Computed properties of Au7Pt (I4/mmm)

Au7Pt was derived from Ag7Cu (I4/mmm) by replacing Ag by Au, then replacing Cu by Pt.

Structure relaxed by r2SCAN in our DFT code. Relaxed separately: the hybrid HSE06 (our DFT code), PBEsol (our DFT code) and the machine-learned potential PET-OMat-S.

Computing times, on virtual CPUs of a shared AMD EPYC server
Method | k-points | One run
r2SCAN (our DFT code) | 9×9×9 | 76 s on 1 CPU
r2SCAN (GPAW) | 9×9×9 | not given
PBEsol (our DFT code) | 9×9×9 | 47 s on 1 CPU
r2SCAN (our DFT code, second run) | 9×9×9 | 59 s on 2 CPUs
HISS (our DFT code) | 7×7×7 | 41 s on 8 CPUs
HSE06 (our DFT code) | 7×7×7 | 36 s on 8 CPUs
PET-OMat-S | n/a | under 1 s on 1 CPU
One run is the wall time to compute the 8-atom cell from scratch, at fixed geometry with those k-points, plus any analysis of its bands, orbitals and charges, which differs between methods.

HSE06 tends to make a metal's bands too wide and its moments too large, so a GGA is often nearer to measurement. The density of states is a broadened average over interpolated bands, and can be 20% or more from the value at the Fermi level itself.

Tetragonal, I4/mmm (No. 139), with a = 4.154 Å, c = 15.958 Å
Pt 2a (0, 0, 0)
Au 2b (0, 0, 1/2), 4e (0, 0, 0.2493), 8g (0, 1/2, 0.1232)

Formation energy (eV/atom): r2SCAN gives 0.007, HSE06 gives 0.003, PBEsol gives 0.010, PET-OMat-S gives −0.002
Volume per atom (Å³): r2SCAN gives 17.21, HSE06 gives 17.24, PBEsol gives 16.72, PET-OMat-S gives 17.58
Bulk modulus (GPa): HSE06 gives 157, PBEsol gives 187, PET-OMat-S gives 149
Density of states at E_F (states/eV per atom): r2SCAN gives 0.29, HSE06 gives 0.29, PBEsol gives 0.32
Shear modulus (GPa): PBEsol gives 31, PET-OMat-S gives 12
Debye temperature from elasticity (K): PBEsol gives 165, PET-OMat-S gives 105
Highest phonon at Γ (cm⁻¹): HSE06 gives 150, PBEsol gives 160, PET-OMat-S gives 145

It has no band gap in r2SCAN. It has none in HISS or HSE06 either.

At 0 K, PBEsol finds no imaginary vibration at the zone centre.